Relaxed structures from a DFT study of Ir on Si's site in Si3N4 (P31c)

They can include metastable forms and reference structures, such as a clean host or a free molecule. Learned potentials proposed many of the starting structures, and made any amorphous part.

A periodic cell (IrN48Si35, charge -1), relaxed in r2SCAN:
84
Lattice="3.8763 -6.7139 5.6197 -7.7525 0 5.6197 -3.8763 -6.7139 -5.6197" pbc="T T T"
N -3.864 -6.761 -3.978
N -2.685 -8.875 -2.609
N -2.645 -4.57 -2.622
N -6.379 -6.758 -2.544
N -5.028 -9.34 -1.269
N -1.026 -6.284 -1.281
N -1.167 -2.629 -1.273
Si -3.53 -8.418 -1.166
N -3.894 -6.698 -1.19
N -8.822 -6.374 -1.236
Si -5.53 -6.145 -1.155
Si -2.592 -5.556 -1.184
N -5.64 -4.415 -1.225
Ir -0.941 -10.018 -0.059
Si -6.178 -9.591 0.001
Si -7.986 -7.252 0.019
Si -0.199 -7.058 0.018
Si -5.249 -3.286 0.013
Si -2.322 -2.875 0.013
N -2.553 -8.718 0.161
N -6.34 -6.735 0.244
N -2.697 -4.567 0.215
N -5.58 -9.025 1.548
N -1.034 -6.953 1.534
N -5.039 -4.089 1.548
N -1.702 -2.325 1.548
Si -10.311 -7.864 1.648
Si -2.525 -7.844 1.601
N -8.79 -7.011 1.55
Si -3.567 -5.017 1.647
Si 0.232 -11.762 1.68
N -1.333 -11.177 1.66
Si -5.503 -7.29 1.659
N -3.875 -6.719 1.652
Si -1.643 -0.581 1.67
N -0.033 -4.493 2.445
N -3.929 -11.211 2.52
N -7.752 -4.454 2.466
Si -4.122 -12.889 2.837
Si -2.351 -10.582 2.826
Si -5.245 -10.164 2.81
Si -0.229 -6.163 2.832
Si -7.97 -6.136 2.808
Si 1.532 -3.854 2.823
Si -6.183 -3.805 2.808
Si -9.108 -3.424 2.799
Si -1.351 -3.448 2.815
N -6.547 -11.294 3.034
N -2.631 -8.862 3.001
N 1.368 -6.804 3.037
N -6.323 -6.665 3.044
N -2.645 -4.597 3.038
N -6.559 -2.123 3.028
N -4.959 -9.363 4.33
N 1.952 -4.575 4.307
N -5.55 -4.368 4.329
Si -6.501 -12.291 4.443
Si -3.517 -8.409 4.421
N -1.036 -6.405 4.367
N -3.871 -6.713 4.457
Si 2.178 -6.214 4.453
Si -5.488 -6.095 4.463
Si -2.56 -5.583 4.46
Si -7.449 -1.703 4.457
N -7.49 -8.608 5.138
N -0.029 -8.968 5.309
N -3.877 -2.22 5.312
Si -6.108 -9.513 5.594
Si -0.243 -7.286 5.641
Si -5.224 -3.261 5.624
N -6.724 -11.18 5.787
N -2.63 -8.81 5.839
N 1.407 -6.835 5.85
N -2.686 -4.565 5.84
N -6.502 -2.111 5.826
N -6.299 -6.537 5.907
N -5.514 -8.999 7.133
N -1.046 -7.025 7.173
N -5.043 -4.066 7.16
Si -2.578 -7.824 7.265
Si -5.512 -7.257 7.266
N -3.881 -6.692 7.28
Si -3.587 -4.989 7.265
N -3.907 -6.725 10.082

A periodic cell (IrN48Si35, charge -1, atomic moments summing to 1.6 μB), relaxed in r2SCAN:
84
Lattice="3.8763 -6.7139 5.6197 -7.7525 0 5.6197 -3.8763 -6.7139 -5.6197" pbc="T T T"
N -3.869 -6.756 -3.979
N -2.688 -8.874 -2.617
N -6.366 -6.73 -2.552
N -2.617 -4.588 -2.6
N -5.028 -9.342 -1.278
N -1.023 -6.306 -1.279
N -1.167 -2.631 -1.276
Si -3.531 -8.429 -1.166
N -3.885 -6.702 -1.18
N -8.821 -6.364 -1.235
Si -2.575 -5.568 -1.165
N -5.654 -4.409 -1.17
Si -5.522 -6.14 -1.145
Si -6.176 -9.589 -0.003
Si -7.984 -7.25 0.013
Si -0.201 -7.143 -0.014
Si -5.245 -3.264 0.037
Si -2.32 -2.878 0.008
Ir -1.014 -10.074 0.081
N -2.619 -8.765 0.205
N -6.338 -6.741 0.242
N -2.695 -4.565 0.222
N -5.587 -9.023 1.548
N -8.791 -7.01 1.544
N -1.03 -6.998 1.515
N -1.704 -2.313 1.54
Si -10.313 -7.86 1.642
Si -2.541 -7.852 1.62
N -5.029 -4.073 1.56
Si 0.262 -11.771 1.715
Si -5.504 -7.289 1.659
N -3.878 -6.712 1.66
Si -3.568 -5.013 1.654
Si -1.646 -0.571 1.657
N -1.268 -11.102 1.801
N -0.035 -4.498 2.43
N -3.921 -11.194 2.533
N -7.751 -4.455 2.463
Si -4.117 -12.873 2.841
Si -5.25 -10.154 2.816
Si -0.233 -6.178 2.807
Si -7.973 -6.139 2.808
Si -6.186 -3.805 2.804
Si 1.539 -3.848 2.76
Si -9.106 -3.426 2.795
Si -1.35 -3.446 2.806
Si -2.366 -10.554 2.908
N -6.545 -11.293 3.033
N -2.643 -8.844 3.038
N 1.354 -6.831 3.029
N -6.324 -6.658 3.035
N -2.643 -4.591 3.038
N -6.558 -2.122 3.027
N 2.133 -4.563 4.143
N -4.969 -9.36 4.343
N -5.56 -4.37 4.322
Si -6.509 -12.291 4.445
Si -3.535 -8.397 4.448
N -1.033 -6.396 4.354
Si 2.204 -6.199 4.407
N -3.875 -6.7 4.465
Si -5.496 -6.096 4.458
Si -2.558 -5.577 4.459
Si -7.449 -1.709 4.456
N -7.542 -8.683 5.034
N -0.021 -8.949 5.319
N -3.872 -2.214 5.289
Si -6.157 -9.519 5.579
Si -0.231 -7.258 5.634
Si -5.219 -3.251 5.593
N -6.745 -11.197 5.807
N 1.415 -6.761 5.84
N -2.676 -4.563 5.842
N -6.5 -2.109 5.822
N -2.63 -8.795 5.855
N -6.31 -6.594 5.879
N -5.549 -9.015 7.125
N -5.044 -4.064 7.106
N -1.04 -7.006 7.172
Si -2.576 -7.808 7.274
Si -5.523 -7.276 7.256
N -3.892 -6.69 7.282
Si -3.594 -4.984 7.262
N -3.898 -6.739 10.077

A periodic cell (IrN48Si35, charge +1), relaxed in r2SCAN:
84
Lattice="3.8763 -6.7139 5.6197 -7.7525 0 5.6197 -3.8763 -6.7139 -5.6197" pbc="T T T"
N -3.872 -6.743 -3.978
N -2.662 -8.874 -2.616
N -6.327 -6.69 -2.585
N -2.586 -4.613 -2.591
N -1.733 -11.249 -1.447
N -5.026 -9.351 -1.285
N -8.786 -6.365 -1.25
N -1.01 -6.372 -1.279
N -1.148 -2.632 -1.27
Si -3.543 -8.44 -1.183
N -3.866 -6.723 -1.177
Si -5.5 -6.146 -1.154
Si -2.555 -5.598 -1.155
N -5.591 -4.407 -1.228
Ir -1.066 -10.157 -0.024
Si -6.172 -9.601 -0.007
Si -7.969 -7.257 0.006
Si -0.218 -7.133 0.029
Si -5.217 -3.269 0.022
Si -2.304 -2.899 0.003
N -2.607 -8.817 0.195
N -6.326 -6.739 0.227
N -2.668 -4.585 0.219
N -5.566 -9.032 1.533
N -8.789 -7.001 1.531
N -1.033 -7.017 1.539
N -5.018 -4.093 1.539
N -1.697 -2.322 1.533
Si -10.3 -7.856 1.634
Si -2.553 -7.858 1.625
Si -5.499 -7.301 1.644
N -3.871 -6.729 1.64
Si -3.559 -5.026 1.645
Si -1.637 -0.597 1.65
Si 0.336 -11.789 1.715
N -1.137 -10.859 1.728
N -0.039 -4.502 2.437
N -3.885 -11.193 2.498
N -7.73 -4.477 2.478
Si 1.514 -3.839 2.715
Si -4.094 -12.877 2.821
Si -5.234 -10.162 2.793
Si -7.958 -6.159 2.803
Si -0.235 -6.179 2.822
Si -6.161 -3.821 2.8
Si -1.367 -3.452 2.804
Si -9.067 -3.446 2.823
Si -2.36 -10.526 2.9
N -6.529 -11.3 3.023
N -2.649 -8.838 3.039
N 1.388 -6.776 3.014
N -6.323 -6.706 3.034
N -2.64 -4.607 3.033
N -6.536 -2.139 3.026
N -4.978 -9.364 4.335
N -5.554 -4.396 4.325
Si -6.468 -12.318 4.415
N -1.023 -6.401 4.357
Si 2.244 -6.246 4.41
Si -5.491 -6.121 4.443
Si -3.529 -8.395 4.457
N -3.871 -6.71 4.462
Si -2.555 -5.587 4.457
Si -7.421 -1.73 4.455
N 0.006 -8.952 5.309
N -7.596 -8.801 5.282
N -3.867 -2.225 5.296
Si -6.069 -9.576 5.619
Si -0.221 -7.265 5.63
Si -5.208 -3.272 5.593
N -6.755 -11.221 5.781
N -2.618 -8.817 5.847
N 1.432 -6.743 5.837
N -2.668 -4.572 5.836
N -6.49 -2.126 5.832
N -6.311 -6.68 5.852
N -5.045 -4.102 7.114
N -5.522 -9.039 7.152
N -1.02 -7.018 7.168
Si -3.574 -5.005 7.247
Si -2.552 -7.83 7.271
Si -5.494 -7.291 7.253
N -3.872 -6.709 7.276
N -3.868 -6.75 10.071

A periodic cell (IrN48Si35, charge +3), relaxed in r2SCAN:
84
Lattice="3.8763 -6.7139 5.6197 -7.7525 0 5.6197 -3.8763 -6.7139 -5.6197" pbc="T T T"
N -3.888 -6.745 -3.956
N -2.679 -8.873 -2.614
N -6.338 -6.681 -2.58
N -2.606 -4.611 -2.585
N -1.755 -11.233 -1.436
N -5.038 -9.357 -1.277
N -1.025 -6.375 -1.279
N -1.167 -2.629 -1.265
Si -3.571 -8.453 -1.196
N -3.875 -6.73 -1.156
N -8.804 -6.361 -1.248
N -5.595 -4.405 -1.23
Si -5.527 -6.136 -1.143
Si -2.556 -5.587 -1.149
Ir -1.103 -10.135 -0.024
Si -6.194 -9.602 -0.003
Si -7.988 -7.256 0.005
Si -0.222 -7.112 0.025
Si -5.226 -3.267 0.024
Si -2.321 -2.895 0.004
N -2.611 -8.832 0.199
N -6.339 -6.743 0.231
N -2.685 -4.585 0.223
N -5.573 -9.034 1.532
N -8.803 -6.996 1.531
N -1.049 -7.007 1.53
N -5.037 -4.092 1.541
N -1.711 -2.325 1.539
Si -10.301 -7.854 1.634
N -3.886 -6.728 1.644
Si -3.578 -5.006 1.649
Si 0.328 -11.786 1.721
N -1.162 -10.869 1.709
Si -2.556 -7.846 1.651
Si -5.527 -7.311 1.651
Si -1.66 -0.604 1.659
N -3.905 -11.195 2.499
N -7.75 -4.476 2.48
N -0.048 -4.506 2.456
Si 1.507 -3.832 2.693
Si -4.115 -12.878 2.823
Si -5.255 -10.165 2.792
Si -7.974 -6.154 2.8
Si -0.25 -6.186 2.829
Si -6.183 -3.819 2.799
Si -1.388 -3.451 2.809
Si -9.082 -3.442 2.829
Si -2.385 -10.538 2.905
N -6.551 -11.3 3.027
N -2.668 -8.845 3.037
N 1.379 -6.768 3.017
N -6.34 -6.706 3.039
N -2.651 -4.614 3.035
N -6.558 -2.137 3.028
N -5 -9.367 4.336
N -5.569 -4.392 4.325
Si -6.477 -12.312 4.417
N -1.037 -6.407 4.357
Si 2.215 -6.253 4.423
Si -5.512 -6.107 4.441
Si -3.55 -8.409 4.462
N -3.884 -6.712 4.457
Si -2.557 -5.584 4.46
Si -7.441 -1.739 4.457
N -0.008 -8.949 5.309
N -7.617 -8.798 5.286
N -3.879 -2.22 5.29
Si -6.08 -9.577 5.626
Si -0.24 -7.269 5.636
Si -5.217 -3.266 5.586
N -6.792 -11.212 5.781
N -2.631 -8.817 5.846
N 1.413 -6.737 5.848
N -2.684 -4.575 5.836
N -6.505 -2.121 5.836
N -6.318 -6.681 5.853
N -5.056 -4.1 7.109
N -5.545 -9.04 7.158
N -1.036 -7.019 7.171
Si -3.585 -4.999 7.247
Si -2.556 -7.836 7.273
Si -5.512 -7.303 7.257
N -3.888 -6.713 7.273
N -3.89 -6.745 10.081

A periodic cell (IrN48Si35, charge -3), relaxed in r2SCAN:
84
Lattice="3.8763 -6.7139 5.6197 -7.7525 0 5.6197 -3.8763 -6.7139 -5.6197" pbc="T T T"
Si -5.463 -7.006 -3.992
N -3.722 -6.821 -4.024
N -2.625 -8.874 -2.599
N -2.645 -4.564 -2.605
N -6.42 -6.816 -2.51
N -1.612 -11.239 -1.442
N -4.993 -9.323 -1.278
N -8.812 -6.422 -1.271
N -1.042 -6.349 -1.284
N -5.612 -4.342 -1.271
N -1.161 -2.619 -1.278
Si -3.521 -8.37 -1.197
N -3.907 -6.658 -1.227
Si -5.537 -6.081 -1.204
Si -2.586 -5.545 -1.173
Si -6.136 -9.586 -0.006
Si -7.944 -7.258 -0.024
Si -0.303 -7.268 0.018
Si -5.27 -3.246 -0.012
Si -2.309 -2.806 0.035
N -2.622 -8.569 0.181
N -6.32 -6.694 0.218
N -2.679 -4.523 0.216
Ir -1.42 -10.194 0.569
N -5.57 -9.001 1.543
N -8.715 -7.065 1.53
N -5.046 -4.053 1.526
N -1.681 -2.215 1.537
Si 0.338 -11.816 1.633
Si -10.231 -7.919 1.628
Si -5.494 -7.256 1.638
N -1.062 -6.926 1.554
Si -3.563 -4.967 1.641
Si -2.553 -7.813 1.67
N -3.89 -6.647 1.68
N -1.396 -11.792 1.767
N -7.762 -4.467 2.483
N -0.001 -4.446 2.47
N -3.892 -11.164 2.564
Si -2.243 -10.461 2.713
Si -4.107 -12.86 2.833
Si -5.224 -10.13 2.84
Si -7.978 -6.16 2.811
Si -0.221 -6.126 2.804
Si -6.193 -3.809 2.786
Si 1.607 -3.848 2.825
Si -9.118 -3.424 2.8
Si -1.336 -3.373 2.774
N -6.509 -11.304 3.025
N 1.366 -6.785 2.99
N -6.335 -6.669 3.024
N -2.634 -4.541 3.029
N -6.551 -2.126 3.017
N -2.778 -8.77 3.081
N -1.041 -6.372 4.341
N -5.56 -4.384 4.304
N -5.105 -9.29 4.369
Si 2.236 -6.16 4.368
Si -2.567 -5.553 4.442
Si -6.464 -12.301 4.451
Si -3.631 -8.377 4.483
N -3.901 -6.66 4.492
Si -5.533 -6.114 4.455
Si -7.434 -1.71 4.457
N -7.784 -8.907 5.348
N -0.04 -8.938 5.31
N -3.835 -2.23 5.274
Si -6.261 -9.6 5.642
Si -0.231 -7.25 5.607
Si -5.181 -3.275 5.575
N 1.416 -6.816 5.735
N -6.37 -6.7 5.824
N -2.654 -4.556 5.842
N -6.458 -2.149 5.798
N -6.465 -11.316 5.854
N -2.67 -8.796 5.853
N -5.539 -9.024 7.137
N -1.048 -6.985 7.145
N -5.026 -4.073 7.099
Si -5.542 -7.294 7.228
Si -2.577 -7.804 7.264
N -3.904 -6.692 7.267
Si -3.574 -4.989 7.267
N -3.873 -6.744 10.058

A periodic cell (IrN48Si35, charge -3, atomic moments summing to 1.5 μB), relaxed in r2SCAN:
84
Lattice="3.8763 -6.7139 5.6197 -7.7525 0 5.6197 -3.8763 -6.7139 -5.6197" pbc="T T T"
N -3.724 -6.79 -4.059
Si -5.459 -6.997 -3.968
N -2.648 -8.853 -2.602
N -2.647 -4.546 -2.617
N -6.433 -6.846 -2.492
N -1.723 -11.205 -1.333
N -5.005 -9.317 -1.278
N -8.823 -6.471 -1.284
N -1.046 -6.348 -1.287
N -5.666 -4.346 -1.255
N -1.162 -2.606 -1.278
Si -3.536 -8.353 -1.19
N -3.921 -6.64 -1.242
Si -5.552 -6.082 -1.198
Si -2.592 -5.536 -1.191
Si -6.141 -9.589 -0.005
Si -7.949 -7.272 -0.018
Si -0.277 -7.275 -0.005
Si -5.271 -3.251 -0.015
Si -2.306 -2.807 0.035
N -2.634 -8.558 0.168
N -6.327 -6.703 0.224
N -2.681 -4.524 0.211
Ir -1.331 -10.205 0.567
N -5.57 -9.006 1.543
N -8.717 -7.068 1.533
N -1.045 -6.946 1.544
N -5.044 -4.044 1.531
N -1.682 -2.213 1.538
Si 0.324 -11.762 1.589
Si -10.245 -7.9 1.622
Si -2.571 -7.789 1.634
Si -5.502 -7.26 1.641
Si -3.566 -4.958 1.639
N -3.899 -6.638 1.68
N -1.403 -11.794 1.873
N -3.942 -11.209 2.548
N -7.755 -4.465 2.493
N -0.008 -4.44 2.47
Si -2.327 -10.548 2.703
Si -4.12 -12.908 2.833
Si -5.244 -10.14 2.833
Si -7.978 -6.158 2.811
Si -0.219 -6.121 2.798
Si -6.189 -3.806 2.799
Si -9.112 -3.418 2.798
Si -1.342 -3.366 2.776
Si 1.582 -3.825 2.859
N -6.533 -11.299 3.038
N -2.731 -8.807 3.024
N -6.333 -6.67 3.03
N 1.386 -6.746 2.995
N -2.633 -4.542 3.029
N -6.557 -2.122 3.015
N -5.054 -9.298 4.344
N -1.035 -6.375 4.336
N -5.549 -4.387 4.316
Si -3.589 -8.391 4.443
Si 2.225 -6.148 4.404
Si -2.562 -5.557 4.44
Si -6.442 -12.305 4.456
N -3.884 -6.677 4.468
Si -5.52 -6.12 4.456
Si -7.438 -1.695 4.456
N -7.7 -8.895 5.287
N -0.036 -8.943 5.299
N -3.844 -2.244 5.293
Si -6.205 -9.607 5.625
Si -0.232 -7.257 5.606
Si -5.192 -3.283 5.6
N -6.348 -11.328 5.847
N -2.66 -8.792 5.836
N 1.41 -6.805 5.764
N -6.358 -6.672 5.836
N -2.661 -4.562 5.844
N -6.465 -2.147 5.799
N -5.521 -9.012 7.134
N -1.053 -7.006 7.138
N -5.036 -4.073 7.141
Si -5.534 -7.282 7.23
Si -2.584 -7.812 7.254
N -3.897 -6.69 7.26
Si -3.576 -4.991 7.271
N -3.881 -6.721 10.055

A periodic cell (IrN48Si35, charge -2, atomic moments summing to 0.8 μB), relaxed in r2SCAN:
84
Lattice="3.8763 -6.7139 5.6197 -7.7525 0 5.6197 -3.8763 -6.7139 -5.6197" pbc="T T T"
N -3.82 -6.763 -3.99
N -2.655 -8.87 -2.609
N -2.646 -4.556 -2.608
N -6.392 -6.788 -2.516
N -1.707 -11.248 -1.42
N -4.996 -9.34 -1.271
N -1.02 -6.279 -1.287
N -1.159 -2.628 -1.285
N -3.872 -6.705 -1.183
N -8.825 -6.379 -1.23
Si -5.513 -6.148 -1.151
Si -2.577 -5.549 -1.178
N -5.656 -4.415 -1.174
Si -3.485 -8.434 -1.148
Si -0.19 -7.172 -0.051
Si -6.15 -9.59 -0.005
Si -7.966 -7.255 0.01
Si -5.24 -3.276 0.029
Si -2.304 -2.858 0.017
Ir -0.912 -10.069 0.2
N -2.572 -8.782 0.212
N -6.32 -6.745 0.245
N -2.683 -4.554 0.221
N -8.76 -7.023 1.544
N -1.004 -6.982 1.504
N -1.682 -2.28 1.539
N -5.572 -9.023 1.55
Si -10.287 -7.868 1.643
Si -2.502 -7.866 1.608
N -5.016 -4.077 1.558
Si 0.229 -11.751 1.696
Si -5.478 -7.286 1.659
N -3.847 -6.717 1.665
Si -3.547 -5.014 1.652
Si -1.623 -0.492 1.661
N -1.397 -11.389 1.795
N -0.001 -4.475 2.447
N -7.753 -4.448 2.455
N -3.938 -11.206 2.553
Si -5.249 -10.152 2.831
Si -0.206 -6.16 2.794
Si -7.961 -6.136 2.805
Si -6.18 -3.81 2.798
Si 1.589 -3.845 2.808
Si -9.117 -3.416 2.777
Si -1.323 -3.421 2.798
Si -4.119 -12.888 2.85
Si -2.357 -10.594 2.869
N -6.541 -11.296 3.031
N -2.616 -8.863 3.028
N 1.381 -6.805 3.022
N -6.301 -6.631 3.021
N -2.616 -4.582 3.032
N -6.548 -2.124 3.022
N -4.961 -9.358 4.348
N -1.019 -6.399 4.34
N -5.541 -4.37 4.315
Si -6.51 -12.289 4.448
Si -3.523 -8.413 4.437
Si 2.212 -6.165 4.416
N -3.852 -6.705 4.454
Si -5.479 -6.1 4.454
Si -2.539 -5.575 4.451
Si -7.44 -1.708 4.454
N -7.533 -8.653 4.894
N -0.017 -8.958 5.318
N -3.851 -2.221 5.29
Si -6.205 -9.49 5.559
Si -0.223 -7.267 5.626
Si -5.202 -3.257 5.594
N -6.701 -11.2 5.807
N 1.418 -6.789 5.818
N -2.658 -4.565 5.84
N -6.481 -2.117 5.816
N -2.621 -8.801 5.85
N -6.302 -6.581 5.87
N -5.545 -8.999 7.108
N -5.028 -4.062 7.11
Si -5.517 -7.266 7.245
N -1.035 -7.011 7.165
Si -2.57 -7.813 7.267
N -3.88 -6.69 7.271
Si -3.581 -4.986 7.26
N -3.895 -6.742 10.074

A periodic cell (IrN48Si35, atomic moments summing to 0.8 μB), relaxed in r2SCAN:
84
Lattice="3.8763 -6.7139 5.6197 -7.7525 0 5.6197 -3.8763 -6.7139 -5.6197" pbc="T T T"
N -3.862 -6.762 -3.979
N -2.666 -8.883 -2.613
N -6.344 -6.729 -2.566
N -2.605 -4.602 -2.609
N -5.02 -9.352 -1.282
N -1.01 -6.332 -1.281
N -1.151 -2.638 -1.274
Si -3.532 -8.432 -1.177
N -3.874 -6.714 -1.188
N -8.797 -6.374 -1.244
Si -5.508 -6.149 -1.155
Si -2.565 -5.583 -1.17
N -5.61 -4.415 -1.226
Ir -1.012 -10.084 -0.051
Si -6.167 -9.601 -0.007
Si -7.971 -7.261 0.011
Si -0.195 -7.096 0.02
Si -5.225 -3.281 0.017
Si -2.305 -2.895 0.006
N -2.581 -8.763 0.178
N -6.327 -6.742 0.234
N -2.677 -4.582 0.216
N -5.565 -9.035 1.538
N -8.783 -7.013 1.54
N -1.024 -6.996 1.534
N -5.02 -4.094 1.542
N -1.691 -2.333 1.539
Si -10.298 -7.869 1.639
Si -2.535 -7.852 1.612
N -3.869 -6.728 1.645
Si -3.557 -5.027 1.645
Si 0.293 -11.786 1.697
N -1.219 -11.014 1.698
Si -5.496 -7.302 1.65
Si -1.633 -0.602 1.661
N -0.03 -4.508 2.436
N -3.898 -11.208 2.506
N -7.733 -4.472 2.469
Si -4.1 -12.888 2.828
Si -5.23 -10.169 2.798
Si -7.956 -6.154 2.804
Si -0.224 -6.182 2.826
Si 1.529 -3.857 2.763
Si -6.164 -3.818 2.801
Si -1.351 -3.461 2.807
Si -9.08 -3.442 2.807
Si -2.347 -10.557 2.864
N -6.53 -11.301 3.027
N -2.633 -8.854 3.018
N 1.383 -6.806 3.026
N -6.316 -6.694 3.04
N -2.635 -4.609 3.034
N -6.54 -2.137 3.025
N 2.05 -4.573 4.231
N -4.958 -9.37 4.33
N -5.542 -4.386 4.323
Si -6.479 -12.31 4.428
Si -3.515 -8.407 4.437
N -1.021 -6.409 4.362
Si 2.216 -6.241 4.431
N -3.863 -6.716 4.458
Si -5.482 -6.111 4.452
Si -2.549 -5.59 4.458
Si -7.428 -1.724 4.454
N -7.532 -8.702 5.208
N -0.002 -8.964 5.31
N -3.864 -2.228 5.301
Si -6.082 -9.548 5.601
Si -0.223 -7.279 5.637
Si -5.208 -3.272 5.605
N -6.737 -11.202 5.78
N -2.615 -8.816 5.842
N -2.67 -4.574 5.837
N -6.49 -2.126 5.827
N 1.427 -6.787 5.851
N -6.294 -6.601 5.883
N -5.512 -9.026 7.138
N -5.036 -4.089 7.133
N -1.026 -7.028 7.171
Si -2.558 -7.832 7.267
Si -5.496 -7.281 7.258
N -3.869 -6.706 7.277
Si -3.573 -5.003 7.255
N -3.881 -6.745 10.076

A periodic cell (IrN48Si35, charge +2, atomic moments summing to 0.8 μB), relaxed in r2SCAN:
84
Lattice="3.8763 -6.7139 5.6197 -7.7525 0 5.6197 -3.8763 -6.7139 -5.6197" pbc="T T T"
N -3.87 -6.745 -3.965
N -2.652 -8.877 -2.613
N -6.321 -6.689 -2.582
N -2.586 -4.611 -2.591
N -1.735 -11.241 -1.429
N -5.019 -9.36 -1.283
N -1.009 -6.379 -1.28
N -1.146 -2.633 -1.269
Si -3.555 -8.446 -1.208
N -3.856 -6.73 -1.168
N -8.787 -6.362 -1.248
Si -2.546 -5.59 -1.154
N -5.579 -4.413 -1.229
Si -5.505 -6.147 -1.147
Ir -1.075 -10.123 -0.017
Si -6.174 -9.605 -0.007
Si -7.971 -7.26 0.004
Si -0.192 -7.108 0.024
Si -5.209 -3.271 0.022
Si -2.3 -2.897 0.004
N -2.593 -8.828 0.192
N -6.325 -6.744 0.23
N -2.665 -4.585 0.219
N -5.548 -9.036 1.526
N -8.788 -7 1.531
N -1.026 -7.022 1.527
N -5.018 -4.097 1.538
N -1.693 -2.322 1.537
Si -10.293 -7.858 1.631
Si -5.503 -7.307 1.647
N -3.87 -6.731 1.637
Si -3.557 -5.018 1.645
Si 0.345 -11.791 1.716
N -1.147 -10.869 1.713
Si -2.545 -7.842 1.651
Si -1.639 -0.6 1.651
N -0.035 -4.506 2.435
N -3.887 -11.201 2.495
N -7.729 -4.48 2.482
Si 1.518 -3.846 2.712
Si -4.095 -12.884 2.822
Si -5.234 -10.168 2.789
Si -7.953 -6.16 2.798
Si -0.229 -6.18 2.823
Si -6.158 -3.823 2.8
Si -1.366 -3.46 2.799
Si -9.062 -3.443 2.825
Si -2.367 -10.546 2.907
N -6.531 -11.3 3.023
N -2.646 -8.852 3.032
N 1.395 -6.771 3.015
N -6.321 -6.712 3.037
N -2.636 -4.613 3.032
N -6.533 -2.142 3.026
N -4.976 -9.368 4.331
N -5.548 -4.397 4.325
Si -6.467 -12.319 4.412
N -1.021 -6.409 4.352
Si 2.247 -6.252 4.415
Si -5.483 -6.117 4.437
Si -3.526 -8.405 4.458
N -3.862 -6.717 4.453
Si -2.546 -5.587 4.458
Si -7.417 -1.737 4.456
N 0.011 -8.954 5.307
N -7.586 -8.79 5.275
N -3.865 -2.227 5.297
Si -6.056 -9.577 5.621
Si -0.218 -7.269 5.629
Si -5.204 -3.275 5.594
N -6.774 -11.209 5.775
N -2.613 -8.822 5.844
N 1.434 -6.742 5.839
N -2.664 -4.576 5.836
N -6.489 -2.13 5.836
N -6.293 -6.676 5.853
N -5.04 -4.105 7.118
N -5.522 -9.038 7.153
N -1.014 -7.024 7.166
Si -3.57 -5.008 7.246
Si -2.542 -7.837 7.271
Si -5.484 -7.293 7.258
N -3.862 -6.714 7.271
N -3.865 -6.754 10.076

A periodic cell (IrN48Si35, charge -5), relaxed in r2SCAN:
84
Lattice="3.8763 -6.7139 5.6197 -7.7525 0 5.6197 -3.8763 -6.7139 -5.6197" pbc="T T T"
N -3.939 -6.65 -3.993
N -2.944 -8.747 -2.696
N -6.429 -6.675 -2.576
N -2.606 -4.641 -2.582
N -1.179 -2.705 -1.259
N -5.125 -9.328 -1.245
N -3.949 -6.679 -1.161
N -8.823 -6.423 -1.22
N -1.05 -6.399 -1.238
Si -5.581 -6.121 -1.184
Si -2.599 -5.601 -1.156
N -5.618 -4.385 -1.214
Si -3.624 -8.413 -1.142
Ir -1.573 -10.477 -0.699
Si -6.24 -9.646 0.045
Si -8.012 -7.257 0.009
Si -0.223 -7.326 0.015
Si -5.266 -3.272 0.027
Si -2.342 -2.878 0.017
N -2.727 -8.786 0.203
N -6.359 -6.734 0.248
N -2.704 -4.579 0.243
Si 0.299 -11.663 1.609
N -1.027 -10.701 1.644
N -5.607 -9.039 1.571
Si -2.551 -7.873 1.596
Si -10.41 -7.785 1.585
N -8.813 -7.052 1.566
N -1.035 -7.009 1.551
N -5.049 -4.088 1.558
N -1.764 -2.303 1.559
Si -5.522 -7.301 1.66
N -3.897 -6.717 1.681
Si -3.581 -5.027 1.672
Si -1.702 -0.53 1.663
N -3.692 -11.122 2.443
N -7.76 -4.502 2.495
N -0.08 -4.453 2.478
Si -4.297 -12.724 2.811
N -5.957 -11.664 2.802
Si -2.162 -10.478 2.795
Si -5.075 -10.183 2.781
Si -8.017 -6.186 2.841
Si -0.23 -6.137 2.835
Si -6.204 -3.834 2.82
Si -9.124 -3.466 2.8
Si -1.403 -3.422 2.838
Si 1.479 -3.7 2.883
N -6.349 -6.686 3.049
N -6.578 -2.163 3.026
N -2.635 -8.799 3.056
N 1.398 -6.673 3.067
N -2.685 -4.597 3.069
N -8.003 -11.416 3.718
N -4.999 -9.375 4.338
N -5.589 -4.399 4.344
Si -6.591 -12.258 4.418
N -1.064 -6.386 4.372
Si -3.569 -8.417 4.452
N -3.907 -6.718 4.486
Si -5.534 -6.135 4.497
Si 2.296 -5.977 4.485
Si -2.606 -5.567 4.534
Si -7.475 -1.758 4.475
N -7.664 -8.886 5.209
N -0.045 -8.971 5.286
N -3.909 -2.233 5.344
Si -6.224 -9.612 5.614
Si -0.228 -7.267 5.628
Si -5.247 -3.286 5.651
N 1.4 -6.82 5.82
N -6.526 -2.143 5.832
N -6.396 -11.31 5.897
N -2.664 -8.825 5.864
N -6.348 -6.666 5.894
N -2.799 -4.573 5.899
N -1.036 -7.075 7.148
N -5.56 -9.018 7.168
N -5.159 -4.054 7.152
Si -2.599 -7.809 7.281
Si -5.53 -7.273 7.309
N -3.908 -6.702 7.323
Si -3.704 -4.942 7.627
N -3.905 -6.86 10.208
